Relaxed structures: Ga5Al2N7

The amount of As in Ga5Al2N7 was varied, by putting it in place of one N atom (site 4 of 4) in cells of 70, 28 and 14 atoms. In each cell the atoms and the lattice relaxed.

Ga5Al2N7 (Imm2), relaxed in PBEsol:
{"group": "Imm2", "cell": {"a": 3.156, "b": 22.095, "c": 4.463}, "sites": [["Al", "4d", 0, 0.2153, 0.0004], ["Ga", "2b", 0, 0.5, 0.9992], ["Ga", "4d", 0, 0.0724, 0.9998], ["Ga", "4d", 0, 0.3553, 0.0003], ["N", "2a", 0, 0, 0.247], ["N", "4d", 0, 0.1453, 0.2445], ["N", "4d", 0, 0.2836, 0.2599], ["N", "4d", 0, 0.4278, 0.247]]}

Ga5Al2N7 (Imm2), relaxed in HISS:
{"group": "Imm2", "cell": {"a": 3.134, "b": 21.941, "c": 4.432}, "sites": [["Al", "4d", 0, 0.2847, 0.9989], ["Ga", "2a", 0, 0, 0.0011], ["Ga", "4d", 0, 0.1447, 0.9997], ["Ga", "4d", 0, 0.4276, 0.0006], ["N", "2b", 0, 0.5, 0.7532], ["N", "4d", 0, 0.0722, 0.7532], ["N", "4d", 0, 0.2163, 0.7402], ["N", "4d", 0, 0.3548, 0.7552]]}

Ga5Al2N7 (Imm2), relaxed in HSE06:
{"group": "Imm2", "cell": {"a": 3.153, "b": 22.081, "c": 4.459}, "sites": [["Al", "4d", 0, 0.2846, 0.0011], ["Ga", "2a", 0, 0, 0.9989], ["Ga", "4d", 0, 0.1449, 0.0003], ["Ga", "4d", 0, 0.4275, 0.9994], ["N", "2b", 0, 0.5, 0.2466], ["N", "4d", 0, 0.0723, 0.2465], ["N", "4d", 0, 0.2165, 0.2606], ["N", "4d", 0, 0.3545, 0.2443]]}

As substituting for N (site 4 of 4) in Ga5Al2N7 (Imm2), 2.86% As, relaxed in r2SCAN:
70
Lattice="6.3521 0 -4.4895 3.1768 0 8.98 -4.7644 -11.1319 -2.2453" pbc="T T T"
Al 3.178 -4.787 -4.487
Ga 3.203 -7.862 -4.442
N 1.572 -7.86 -3.352
N 1.594 -4.82 -3.406
N 4.759 -4.836 -3.407
N 4.729 -1.667 -3.296
Ga 1.55 -9.489 -2.293
Ga 4.815 0 -2.259
Ga -1.6 -9.517 -2.246
Al 1.588 -6.327 -2.239
Al 4.773 -6.335 -2.231
Ga 4.725 -3.269 -2.21
Ga 1.588 -3.223 -2.248
N 3.13 -9.473 -1.182
N -0.003 -6.343 -1.167
N 3.18 -6.297 -1.169
N -0.01 -9.526 -1.118
N 0 -3.34 -1.1
N 6.337 -3.272 -1.107
N 3.147 -3.248 -1.072
N 3.26 0 -1.111
N 6.365 0 -1.116
N -3.133 -9.468 -1.034
Ga 0.004 -7.926 -0.003
Ga 3.183 -7.896 -0.017
Al -0.002 -4.858 0.007
Al 3.166 -4.798 0.012
Ga 3.165 -1.615 -0.001
Ga 6.314 -1.643 -0.047
Ga 0.01 -1.869 0.169
N 1.607 -7.879 1.125
N 4.764 -7.792 1.145
N 1.584 -4.839 1.09
N 4.762 -4.788 1.078
N 4.755 -1.606 1.127
N -1.563 -7.88 1.172
N 1.631 -1.664 1.211
Ga 7.711 0 2.057
Ga -1.583 -9.519 2.243
Ga 1.627 -9.495 2.195
Al 1.59 -6.345 2.248
Ga 4.769 -3.206 2.242
Ga 4.707 0 2.237
Al 4.762 -6.274 2.252
Ga 1.616 -3.269 2.293
Ga 1.586 0 2.253
Ga 4.774 -9.263 2.414
N 0.05 -9.479 3.315
N 0.007 -6.312 3.329
N 3.172 -6.296 3.328
N 6.349 -6.292 3.335
N 3.141 -9.465 3.439
N 3.201 -3.252 3.417
N 6.372 -3.253 3.37
N 3.156 0 3.391
N 6.276 0 3.36
Ga 6.392 -1.637 4.441
Ga 0 -7.908 4.487
Ga 3.137 -7.863 4.525
Al 0.001 -4.805 4.495
Al 3.185 -4.797 4.503
Ga 3.181 -1.613 4.489
N 1.592 -4.834 5.566
N 1.543 -1.659 5.553
N 4.814 -1.653 5.56
N 1.559 -7.883 5.663
Ga 5.003 0 6.563
Al 1.578 -6.334 6.747
Ga 1.595 -3.236 6.718
As 3.177 0 7.881

As substituting for N (site 4 of 4) in Ga5Al2N7 (Imm2), 2.86% As, relaxed in PBEsol:
70
Lattice="6.3554 0 -4.4921 3.1785 0 8.9855 -4.767 -11.1331 -2.2467" pbc="T T T"
Al 3.179 -4.785 -4.489
Ga 3.206 -7.864 -4.443
N 1.573 -7.863 -3.356
N 1.595 -4.818 -3.406
N 4.762 -4.834 -3.408
N 4.73 -1.667 -3.298
Ga 1.55 -9.491 -2.294
Ga 4.819 0 -2.262
Ga -1.602 -9.519 -2.248
Al 1.589 -6.328 -2.24
Al 4.776 -6.336 -2.231
Ga 4.726 -3.269 -2.21
Ga 1.589 -3.221 -2.249
N 3.133 -9.474 -1.184
N -0.003 -6.348 -1.166
N 3.182 -6.301 -1.168
N -0.01 -9.529 -1.12
N 0 -3.339 -1.104
N 6.34 -3.27 -1.11
N 3.147 -3.246 -1.073
N 3.262 0 -1.112
N 6.369 0 -1.116
N -3.134 -9.47 -1.035
Ga 0.004 -7.929 -0.003
Ga 3.185 -7.899 -0.017
Al -0.002 -4.859 0.008
Al 3.167 -4.798 0.014
Ga 3.165 -1.614 -0.002
Ga 6.317 -1.642 -0.048
Ga 0.01 -1.874 0.172
N 1.608 -7.883 1.122
N 4.767 -7.794 1.142
N 1.585 -4.837 1.093
N 4.764 -4.785 1.08
N 4.757 -1.605 1.126
N -1.562 -7.884 1.172
N 1.633 -1.663 1.212
Ga 7.713 0 2.057
Ga -1.584 -9.522 2.245
Ga 1.63 -9.497 2.195
Ga 4.771 -3.204 2.244
Ga 4.708 0 2.238
Al 1.591 -6.348 2.25
Al 4.765 -6.274 2.255
Ga 1.617 -3.269 2.296
Ga 1.586 0 2.253
Ga 4.777 -9.259 2.418
N 0.05 -9.481 3.316
N 0.007 -6.315 3.333
N 3.173 -6.299 3.331
N 6.352 -6.296 3.339
N 3.142 -9.467 3.441
N 6.375 -3.251 3.369
N 3.204 -3.249 3.419
N 3.157 0 3.392
N 6.279 0 3.362
Ga 6.397 -1.636 4.442
Ga 0 -7.912 4.49
Ga 3.138 -7.864 4.529
Al 0.001 -4.805 4.499
Al 3.187 -4.797 4.507
Ga 3.183 -1.611 4.492
N 1.593 -4.833 5.571
N 1.544 -1.659 5.555
N 4.817 -1.652 5.563
N 1.559 -7.887 5.666
Ga 5.008 0 6.565
Ga 1.597 -3.234 6.722
Al 1.579 -6.335 6.752
As 3.178 0 7.887

As substituting for N (site 4 of 4) in Ga5Al2N7 (Imm2), 2.86% As, relaxed in HISS:
70
Lattice="6.3124 0 -4.4612 3.1569 0 8.9235 -4.7346 -11.0562 -2.2311" pbc="T T T"
Al 3.158 -4.752 -4.461
Ga 3.183 -7.811 -4.414
N 1.584 -4.783 -3.383
N 4.73 -4.798 -3.383
N 1.563 -7.812 -3.333
N 4.701 -1.654 -3.276
Ga 1.54 -9.426 -2.276
Ga -1.59 -9.454 -2.23
Al 1.578 -6.285 -2.228
Al 4.743 -6.294 -2.22
Ga 1.578 -3.2 -2.233
Ga 4.695 -3.245 -2.195
Ga 4.784 0 -2.243
N 3.111 -9.411 -1.174
N -0.003 -6.305 -1.158
N 3.16 -6.259 -1.159
N -0.01 -9.463 -1.111
N 0 -3.312 -1.095
N 3.127 -3.221 -1.069
N 6.297 -3.244 -1.102
N 3.238 0 -1.104
N 6.324 0 -1.109
N -3.115 -9.405 -1.028
Ga 0.005 -7.874 -0.002
Ga 3.163 -7.845 -0.016
Al -0.002 -4.824 0.004
Al 3.146 -4.763 0.009
Ga 3.145 -1.602 0.001
Ga 6.275 -1.63 -0.045
Ga 0.01 -1.857 0.171
N 1.597 -7.832 1.115
N 4.734 -7.744 1.137
N 1.574 -4.802 1.085
N 4.732 -4.751 1.073
N 4.725 -1.594 1.12
N -1.554 -7.831 1.16
N 1.62 -1.651 1.203
Ga 7.662 0 2.045
Ga -1.574 -9.455 2.231
Ga 1.617 -9.432 2.184
Al 1.58 -6.304 2.231
Al 4.732 -6.232 2.236
Ga 4.739 -3.182 2.229
Ga 1.577 0 2.24
Ga 4.677 0 2.225
Ga 1.605 -3.245 2.279
Ga 4.744 -9.199 2.402
N 0.049 -9.416 3.295
N 0.007 -6.274 3.309
N 3.152 -6.258 3.31
N 6.309 -6.254 3.316
N 6.332 -3.224 3.346
N 6.238 0 3.339
N 3.123 -9.402 3.417
N 3.181 -3.225 3.392
N 3.137 0 3.371
Ga 6.351 -1.624 4.415
Ga 0 -7.857 4.459
Ga 3.117 -7.812 4.498
Al 0.001 -4.771 4.464
Al 3.165 -4.763 4.472
Ga 3.161 -1.601 4.462
N 1.582 -4.797 5.533
N 1.533 -1.646 5.518
N 4.784 -1.64 5.527
N 1.55 -7.836 5.624
Ga 4.973 0 6.522
Al 1.568 -6.293 6.702
Ga 1.586 -3.212 6.676
As 3.157 0 7.831

As substituting for N (site 4 of 4) in Ga5Al2N7 (Imm2), 2.86% As, relaxed in HSE06:
70
Lattice="6.3508 0 -4.4882 3.1762 0 8.9775 -4.7635 -11.1278 -2.2447" pbc="T T T"
Al 3.177 -4.785 -4.488
Ga 3.203 -7.857 -4.44
N 1.572 -7.857 -3.352
N 1.594 -4.817 -3.407
N 4.758 -4.834 -3.407
N 4.728 -1.667 -3.293
Ga 1.549 -9.484 -2.291
Ga 4.814 0 -2.257
Ga -1.6 -9.513 -2.244
Al 1.588 -6.324 -2.241
Al 4.772 -6.332 -2.233
Ga 4.723 -3.27 -2.208
Ga 1.588 -3.223 -2.247
N 3.13 -9.469 -1.181
N -0.003 -6.342 -1.168
N 3.179 -6.296 -1.17
N -0.01 -9.522 -1.117
N 0 -3.339 -1.1
N 6.335 -3.271 -1.107
N 3.146 -3.247 -1.072
N 3.259 0 -1.11
N 6.363 0 -1.114
N -3.133 -9.464 -1.032
Ga 0.004 -7.922 -0.003
Ga 3.182 -7.892 -0.017
Al -0.002 -4.858 0.004
Al 3.165 -4.796 0.01
Ga 3.163 -1.615 0
Ga 6.313 -1.643 -0.046
Ga 0.01 -1.874 0.173
N 1.607 -7.877 1.123
N 4.763 -7.789 1.144
N 1.584 -4.837 1.088
N 4.761 -4.785 1.076
N 4.754 -1.605 1.128
N -1.562 -7.877 1.171
N 1.631 -1.664 1.212
Ga 7.707 0 2.056
Ga -1.583 -9.515 2.245
Ga 1.628 -9.49 2.196
Al 1.59 -6.343 2.245
Al 4.761 -6.27 2.249
Ga 4.768 -3.206 2.242
Ga 4.705 0 2.238
Ga 1.616 -3.27 2.293
Ga 1.586 0 2.253
Ga 4.773 -9.254 2.418
N 0.05 -9.475 3.315
N 0.007 -6.31 3.326
N 3.171 -6.294 3.326
N 6.347 -6.291 3.333
N 3.141 -9.46 3.439
N 3.201 -3.251 3.416
N 6.37 -3.251 3.368
N 3.155 0 3.391
N 6.275 0 3.36
Ga 6.391 -1.637 4.44
Ga 0 -7.905 4.486
Ga 3.136 -7.858 4.525
Al 0.001 -4.804 4.492
Al 3.185 -4.796 4.5
Ga 3.18 -1.612 4.489
N 1.592 -4.832 5.563
N 1.542 -1.659 5.552
N 4.814 -1.652 5.56
N 1.559 -7.881 5.661
Ga 5.004 0 6.56
Al 1.578 -6.331 6.742
Ga 1.595 -3.236 6.716
As 3.176 0 7.882

As substituting for N (site 4 of 4) in Ga5Al2N7 (Imm2), 7.14% As, relaxed in r2SCAN:
28
Lattice="-3.212 0 -4.5227 -3.2108 0 4.5219 1.606 11.2947 2.2613" pbc="T T T"
Ga -4.643 0 -2.462
Ga -1.783 0 -2.462
Ga -1.592 3.3 -2.23
Al -1.602 6.349 -2.233
Ga -1.605 9.34 -2.167
N -3.213 6.37 -1.164
N -3.213 0 -1.141
N -3.211 3.302 -1.1
Ga -3.212 1.652 -0.025
Al -3.213 4.858 0.016
Al 0.004 4.946 0.029
Ga -3.223 7.965 0.028
Ga 0.014 7.995 0.031
Ga 0.001 1.954 0.094
N -4.81 1.731 1.137
N -1.613 1.745 1.14
N -4.815 4.872 1.097
N -1.607 4.925 1.097
N -4.818 7.844 1.156
N -1.605 7.993 1.161
Ga -1.606 9.643 2.236
Ga -1.618 3.33 2.29
Al -1.607 6.437 2.277
As -3.213 0 3.437
N -3.212 3.45 3.418
N -3.209 6.423 3.359
N -0.007 9.55 3.402
N -3.204 9.564 3.398

As substituting for N (site 4 of 4) in Ga5Al2N7 (Imm2), 7.14% As, relaxed in PBEsol:
28
Lattice="-3.2127 0 -4.5236 -3.2115 0 4.5228 1.6064 11.2963 2.2618" pbc="T T T"
Ga -4.642 0 -2.467
Ga -1.786 0 -2.468
Ga -1.592 3.297 -2.229
Al -1.602 6.347 -2.23
Ga -1.606 9.336 -2.166
N -3.214 6.373 -1.162
N -3.214 0 -1.141
N -3.211 3.298 -1.102
Ga -3.213 1.649 -0.028
Al -3.214 4.856 0.017
Al 0.004 4.949 0.032
Ga -3.224 7.967 0.029
Ga 0.014 7.999 0.033
Ga 0.001 1.961 0.096
N -4.81 1.73 1.136
N -1.615 1.745 1.14
N -4.816 4.868 1.099
N -1.607 4.924 1.099
N -4.819 7.843 1.154
N -1.605 7.998 1.159
Ga -1.606 9.647 2.234
Ga -1.618 3.329 2.291
Al -1.608 6.44 2.279
As -3.215 0 3.442
N -3.212 3.454 3.416
N -3.209 6.429 3.361
N -3.203 9.566 3.398
N -0.009 9.551 3.402

As substituting for N (site 4 of 4) in Ga5Al2N7 (Imm2), 7.14% As, relaxed in HISS:
28
Lattice="-3.1918 0 -4.4954 -3.1908 0 4.4947 1.5959 11.2169 2.2477" pbc="T T T"
Ga -4.614 0 -2.447
Ga -1.772 0 -2.447
Ga -1.581 3.275 -2.216
Al -1.592 6.307 -2.222
Ga -1.595 9.276 -2.15
N -3.192 6.331 -1.155
N -3.192 0 -1.136
N -3.191 3.273 -1.097
Ga -3.192 1.639 -0.024
Al -3.193 4.822 0.013
Al 0.004 4.91 0.026
Ga -3.204 7.913 0.029
Ga 0.014 7.942 0.032
Ga 0 1.941 0.098
N -4.781 1.717 1.13
N -1.603 1.73 1.134
N -4.785 4.834 1.093
N -1.597 4.886 1.093
N -4.787 7.797 1.148
N -1.595 7.944 1.15
Ga -1.596 9.578 2.224
Ga -1.608 3.304 2.276
Al -1.597 6.395 2.26
N -3.189 6.383 3.34
As -3.193 0 3.417
N -3.192 3.42 3.396
N -3.185 9.5 3.378
N -0.007 9.486 3.381

As substituting for N (site 4 of 4) in Ga5Al2N7 (Imm2), 7.14% As, relaxed in HSE06:
28
Lattice="-3.2115 0 -4.5204 -3.2104 0 4.5196 1.6058 11.2933 2.2602" pbc="T T T"
Ga -4.642 0 -2.463
Ga -1.784 0 -2.464
Ga -1.591 3.3 -2.228
Al -1.602 6.346 -2.234
Ga -1.605 9.333 -2.161
N -3.213 6.37 -1.165
N -3.212 0 -1.141
N -3.21 3.301 -1.101
Ga -3.212 1.652 -0.026
Al -3.213 4.857 0.013
Al 0.004 4.947 0.027
Ga -3.224 7.962 0.029
Ga 0.015 7.993 0.032
Ga 0 1.96 0.099
N -4.809 1.731 1.137
N -1.614 1.746 1.141
N -4.814 4.87 1.095
N -1.607 4.924 1.096
N -4.817 7.842 1.156
N -1.604 7.992 1.159
Ga -1.606 9.641 2.235
Ga -1.618 3.331 2.289
Al -1.607 6.436 2.273
As -3.213 0 3.441
N -3.211 3.451 3.416
N -3.208 6.423 3.356
N -0.008 9.548 3.401
N -3.203 9.562 3.398

As substituting for N (site 4 of 4) in Ga5Al2N7 (Imm2), 14.3% As, relaxed in r2SCAN:
14
Lattice="-3.2055 0 0 0 0 -4.5813 1.6027 -11.7126 -2.2907" pbc="T T T"
N 0 -9.759 -5.704
N 0 -6.607 -5.738
Ga 0 -8.194 -4.529
Al 0 -5.121 -4.537
Ga 0 -2.075 -4.502
N -1.603 -8.11 -3.391
N -1.603 -5.106 -3.448
N -1.603 -1.953 -3.414
Ga -1.603 0 -2.819
Ga -1.603 -9.637 -2.211
Al -1.603 -6.592 -2.246
Ga -1.603 -3.519 -2.239
N 0 -3.603 -1.1
As 0 0 -1.08

As substituting for N (site 4 of 4) in Ga5Al2N7 (Imm2), 14.3% As, relaxed in PBEsol:
14
Lattice="-3.2028 0 0 0 0 -4.5789 1.6014 -11.7233 -2.2894" pbc="T T T"
N 0 -9.767 -5.699
N 0 -6.616 -5.733
Ga 0 -8.201 -4.526
Al 0 -5.126 -4.532
Ga 0 -2.082 -4.5
N -1.601 -8.116 -3.391
N -1.601 -5.108 -3.443
N -1.601 -1.956 -3.41
Ga -1.601 0 -2.833
Ga -1.601 -9.642 -2.211
Al -1.601 -6.597 -2.242
Ga -1.601 -3.522 -2.237
N 0 -3.608 -1.102
As 0 0 -1.074
